Relaxed structures: IrTaO4

In IrTaO4, every Ir atom was replaced by Al or Sc. Each began in the structure of IrTaO4, and the atoms and the lattice relaxed within its symmetry.

IrTaO4 (I41md), relaxed in LDA (SIESTA):
{"group": "I4_1md", "cell": {"a": 6.701, "c": 5.857}, "sites": [["Ir", "4a", 0, 0, 0.7529], ["O", "8b", 0, 0.1975, 0.492], ["O", "8b", 0, 0.2092, 0.0096], ["Ta", "4a", 0, 0, 0.2302]]}

AlTaO4 (I41md), relaxed in LDA (SIESTA):
{"group": "I4_1md", "cell": {"a": 6.405, "c": 5.871}, "sites": [["Al", "4a", 0, 0, 0.7469], ["O", "8b", 0, 0.1939, 0.5074], ["O", "8b", 0, 0.2006, 0.9942], ["Ta", "4a", 0, 0, 0.2362]]}

ScTaO4 (I41md), relaxed in LDA (SIESTA):
{"group": "I4_1md", "cell": {"a": 6.65, "c": 6.222}, "sites": [["O", "8b", 0, 0.1934, 0.0126], ["O", "8b", 0, 0.1979, 0.4859], ["Sc", "4a", 0, 0, 0.7498], ["Ta", "4a", 0, 0, 0.2394]]}

ScTaO4 (I41md), held on the lattice of IrTaO4, relaxed in r2SCAN (our DFT code):
{"group": "I4_1md", "cell": {"a": 6.756, "c": 5.97}, "sites": [["O", "8b", 0, 0.1948, 0.0107], ["O", "8b", 0, 0.2016, 0.4883], ["Sc", "4a", 0, 0, 0.7482], ["Ta", "4a", 0, 0, 0.24]]}

ScTaO4 (I41md), held on the lattice of IrTaO4, relaxed in PBEsol (our DFT code):
{"group": "I4_1md", "cell": {"a": 6.774, "c": 5.874}, "sites": [["O", "8b", 0, 0.1956, 0.0094], ["O", "8b", 0, 0.2027, 0.4892], ["Sc", "4a", 0, 0, 0.7481], ["Ta", "4a", 0, 0, 0.241]]}

ScTaO4 (I41md), held on the lattice of IrTaO4, relaxed in LDA (SIESTA):
{"group": "I4_1md", "cell": {"a": 6.701, "c": 5.857}, "sites": [["O", "8b", 0, 0.196, 0.0092], ["O", "8b", 0, 0.2023, 0.4889], ["Sc", "4a", 0, 0, 0.7485], ["Ta", "4a", 0, 0, 0.2415]]}
